Computed properties of Pb2H4O2SSe (Pc)

Pb2H4O2SSe was built from C2H4O2SSe (Pc) by replacing C by Ge, then replacing Ge by Pb.

Structure relaxed by r2SCAN+rVV10 in our DFT code. Also run on that structure: the hybrid HSE06 (our DFT code). Relaxed separately: rVV10 (our DFT code).

Computing times, on virtual CPUs of a shared AMD EPYC server
Method | k-points | One run
r2SCAN+rVV10 (our DFT code) | 4×4×3 | 56 s on 2 CPUs
rVV10 (our DFT code) | 4×4×3 | 97 s on 1 CPU
r2SCAN (our DFT code) | 4×4×3 | 2.1 min on 1 CPU
mBEEF (VASP) | 4×4×3 | not given
HSE06 (our DFT code) | 2×2×2 | 81 s on 1 CPU
DSH (our DFT code) | 2×2×2 | 1.8 min on 1 CPU
One run is the wall time to compute the 20-atom cell from scratch, at fixed geometry with those k-points, plus any analysis of its bands, orbitals and charges, which differs between methods. One run of DSH (our DFT code) leaves out the run for its permittivity.

An atom moved by 2.6 Å as the cell relaxed, so its bonds may not be those that it was built with. Spin-orbit coupling is left out of the properties listed below, though the crystal holds Pb. The formation energy's elemental references include the S8 molecule.

data_Pb2H4O2SSe
_symmetry_space_group_name_H-M 'Pc'
_symmetry_Int_Tables_number 7
_cell_length_a 6.334
_cell_length_b 6.285
_cell_length_c 9.365
_cell_angle_alpha 90
_cell_angle_beta 114.91
_cell_angle_gamma 90
loop_
_atom_site_label
_atom_site_fract_x
_atom_site_fract_y
_atom_site_fract_z
H1 0.095 0.3631 0.0045
H2 0.1037 0.045 0.3154
H3 0.236 0.0963 0.4697
H4 0.3223 0.5665 0.2503
Pb1 0.8831 0.481 0.3235
Pb2 0.3919 0.1072 0.1332
O1 0.0141 0.0547 0.1965
O2 0.7874 0.1849 0.4693
S1 0.8004 0.1255 0.6307
Se1 0.5087 0.7076 0.3559

Property | Method and value
Band gap (eV) | r2SCAN+rVV10 gives 1.20, HSE06 gives 1.74, rVV10 gives 0.79
Formation energy (eV/atom) | r2SCAN+rVV10 gives −0.310, rVV10 gives −0.298
Volume per atom (Å³) | r2SCAN+rVV10 gives 16.91, rVV10 gives 17.53
Harmonic-mean electron mass (m_e) | r2SCAN+rVV10 gives 0.652, rVV10 gives 0.761
Harmonic-mean hole mass (m_e) | r2SCAN+rVV10 gives 0.73, rVV10 gives 0.64

In r2SCAN+rVV10 the gap is indirect; the valence edge is mainly O p and S p.